Relaxed structures: FeTe

Sheets with different numbers of (001) layers were taken from layered FeTe, stacked as in the bulk. Each sheet stands free in vacuum, and its atoms and in-plane lattice relaxed.

A sheet of FeTe (P4/nmm), 1 layer, spin-polarized, relaxed in PBE+D3(BJ) (VASP):
4
Lattice="3.5668 0 0 0 3.5668 0 0 0 16.6548" pbc="T T F"
Te 0 1.783 6.477
Fe 0 0 8.327
Fe 1.783 1.783 8.327
Te 1.783 0 10.178

A sheet of FeTe (P4/nmm), 2 layers, spin-polarized, relaxed in PBE+D3(BJ) (VASP):
8
Lattice="3.5783 0 0 0 3.5783 0 0 0 22.9025" pbc="T T F"
Te 0 1.789 6.408
Fe 0 0 8.263
Fe 1.789 1.789 8.263
Te 1.789 0 10.114
Te 0 1.789 12.788
Fe 0 0 14.64
Fe 1.789 1.789 14.64
Te 1.789 0 16.495

A sheet of FeTe (P4/nmm), 3 layers, spin-polarized, relaxed in PBE+D3(BJ) (VASP):
12
Lattice="3.5858 0 0 0 3.5858 0 0 0 29.1503" pbc="T T F"
Te 0 1.793 6.363
Fe 0 0 8.207
Fe 1.793 1.793 8.207
Te 1.793 0 10.047
Te 0 1.793 12.733
Fe 0 0 14.575
Fe 1.793 1.793 14.575
Te 1.793 0 16.417
Te 0 1.793 19.104
Fe 0 0 20.943
Fe 1.793 1.793 20.943
Te 1.793 0 22.787
